Computed properties of CuMgSe2 (Cmc21)

CuMgSe2 was built from CdZnO2 (Cmc21) by replacing Zn by Mg, then replacing O by Se, then replacing Cd by Cu.

Method
We optimised the atoms and lattice with plane-wave PBEsol in VASP, keeping the symmetry. For comparison we relaxed it with the machine-learned potential PET-OMat-S and r2SCAN (VASP).

Computing times, on virtual CPUs of a shared Intel Xeon server
Method | k-points | One run
PBEsol (VASP) | 9×6×9 | 4.9 min on 1 CPU
r2SCAN (VASP) | 9×6×9 | 2.9 min on 8 CPUs
TM (VASP) | 9×6×9 | 9.1 min on 2 CPUs
HSE06 (VASP) | 5×3×5 | 8.6 min on 16 CPUs
PET-OMat-S | n/a | under 1 s on 1 CPU
One run is the wall time to compute the 8-atom cell from scratch, at fixed geometry with those k-points, plus any analysis of its bands, orbitals and charges, which differs between methods.

A machine-learned potential finds that this structure, once disturbed, distorts and gains at least 35 meV per atom. The density of states is a broadened average over interpolated bands, and can be 20% or more from the value at the Fermi level itself.

Structure
data_CuMgSe2
_symmetry_space_group_name_H-M 'Cmc21'
_symmetry_Int_Tables_number 36
_cell_length_a 3.902
_cell_length_b 15.863
_cell_length_c 5.54
_cell_angle_alpha 90
_cell_angle_beta 90
_cell_angle_gamma 90
loop_
_atom_site_label
_atom_site_fract_x
_atom_site_fract_y
_atom_site_fract_z
Se1 0 0.1768 0.1959
Se2 0 0.4666 0.2245
Mg1 0 0.6804 0.486
Cu1 0 0.0382 0.0175

Properties
Formation energy (eV/atom): PBEsol gives −0.531, PET-OMat-S gives −0.545, r2SCAN gives −0.669
Volume per atom (Å³): PBEsol gives 21.43, PET-OMat-S gives 22.30, r2SCAN gives 21.81
Bulk modulus (GPa): PET-OMat-S gives 52
Density of states at E_F (states/eV per atom): PBEsol gives 0.37, r2SCAN gives 0.46

It has no band gap in PBEsol, and the states at the Fermi level are mainly Se p and Cu d.

Stability
At 0 K, PET-OMat-S finds it unstable, with imaginary vibration in a supercell of 32 atoms (down to 34i cm⁻¹).